Relaxed structures: SnP

One point defect at a time was put into SnP: H interstitial; O interstitial. The perfect cell has 32 atoms. Its lattice was held, and the atoms relaxed.

A neutral H interstitial in SnP (Fm-3m), 32-atom cell, relaxed in PBEsol (VASP):
33
Lattice="-5.5153 -5.5153 -5.5153 -5.5153 5.5153 5.5153 -5.5153 5.5153 -5.5153" pbc="T T T"
H -9.86 2.18 -8.294
P -8.275 2.73 -5.555
Sn -8.274 -0.018 -5.542
Sn -11.041 2.732 -5.533
Sn -13.789 5.497 -5.531
P -11.034 5.492 -5.537
Sn -8.275 5.493 -5.535
P -5.704 -2.741 -2.779
Sn -10.994 -0.007 -2.779
P -8.247 -0.05 -2.779
Sn -5.486 -0.032 -2.779
P -11.029 2.728 -2.779
Sn -8.272 2.704 -2.779
P -5.51 2.726 -2.779
Sn -13.781 2.77 -2.779
Sn -5.561 5.406 -2.779
P -13.799 5.495 -2.779
Sn -11.04 5.466 -2.779
P -8.298 5.467 -2.779
P -10.952 8.234 -2.779
Sn -8.346 8.203 -2.779
Sn -11.041 2.732 -0.024
P -8.275 2.73 -0.002
Sn -5.505 2.725 -0.038
P -2.759 2.727 -0.023
P -11.034 5.492 -0.02
Sn -8.275 5.493 -0.022
P -5.517 5.494 -0.022
Sn -11.02 8.24 -0.003
P -8.275 8.242 -0.019
Sn -7.987 2.82 2.737
P -8.257 5.491 2.737
P -5.517 5.494 5.495

A neutral O interstitial in SnP (Fm-3m), 32-atom cell, relaxed in PBEsol (VASP):
{"group": "R3m", "cell": {"a": 15.6, "c": 9.553}, "sites": [["O", "3a", 0, 0, 0.8537], ["P", "3a", 0, 0, 0.6844], ["P", "9b", 0.0845, 0.1691, 0.4195], ["P", "9b", 0.1667, 0.3334, 0.0863], ["P", "9b", 0.1685, 0.0843, 0.0919], ["P", "18c", 0.0873, 0.4201, 0.4233], ["Sn", "3a", 0, 0, 0.258], ["Sn", "9b", 0.0011, 0.5006, 0.258], ["Sn", "9b", 0.0853, 0.1706, 0.9343], ["Sn", "9b", 0.1754, 0.0877, 0.5836], ["Sn", "18c", 0.0011, 0.2508, 0.2572]]}
